Computed properties of SnPbGeCSi8 (P1)

SnPbGeCSi8 was modelled from SnGeSi4 (Cm; itself made from Si by substitution) by replacing 50% of the Sn by Pb in an ordered pattern, then replacing 50% of the Ge by C in an ordered pattern.

How was it computed?
r2SCAN: meta-GGA DFT (our DFT code), gave the structure
PBEsol: plane-wave DFT (our DFT code), relaxed for itself
SevenNet-l3i5: machine-learned potential, relaxed for itself

Computing times, on virtual CPUs of a shared AMD EPYC server
Method | k-points | One run
r2SCAN (our DFT code) | 5×5×5 | 2.5 min on 1 CPU
PBEsol (our DFT code) | 5×5×5 | 92 s on 1 CPU
LAK (VASP) | 5×5×5 | not given
TM (VASP) | 5×5×5 | not given
HSE06 (our DFT code) | 5×5×5 | 2.8 min on 4 CPUs
HISS (our DFT code) | 5×5×5 | 2.6 min on 4 CPUs
SevenNet-l3i5 | n/a | under 1 s on 1 CPU
One run is the wall time to compute the 12-atom cell from scratch, at fixed geometry with those k-points, plus any analysis of its bands, orbitals and charges, which differs between methods.

The formation energy's elemental references include diamond-cubic C. The density of states is a broadened average over interpolated bands, and can be 20% or more from the value at the Fermi level itself.

Where are the atoms?
The crystal is triclinic (P1). Its primitive cell in POSCAR format:
SnPbGeCSi8
1.0
1.1496 -6.6667 -0.0166
-1.1227 -3.6152 -5.548
6.7068 -0.0297 -0.0043
Si C Ge Pb Sn
8 1 1 1 1
Direct
0.6159 0.3332 0.1393
0.1266 0.8766 0.6286
0.7403 0.2195 0.7607
0.2427 0.7246 0.2607
0.4919 0.189 0.5707
0.9108 0.7627 0.1505
0.4123 0.9381 0.7156
0.8767 0.449 0.2376
0.6158 0.0908 0.2598
0.1104 0.5807 0.7617
0.3151 0.0526 0.1298
0.7915 0.5332 0.6351

What does the calculation predict?
Formation energy (eV/atom): r2SCAN gives 0.240, PBEsol gives 0.237, SevenNet-l3i5 gives 0.259
Volume per atom (Å³): r2SCAN gives 20.63, PBEsol gives 20.43, SevenNet-l3i5 gives 21.13
Bulk modulus (GPa): SevenNet-l3i5 gives 69
Density of states within 0.4 eV of E_F (states/eV per atom): r2SCAN gives 0.09, PBEsol gives 0.15

It has no band gap in r2SCAN.

What is known of its stability?
At 0 K, r2SCAN finds no imaginary vibration at the zone centre. In r2SCAN it is unstable against its elements.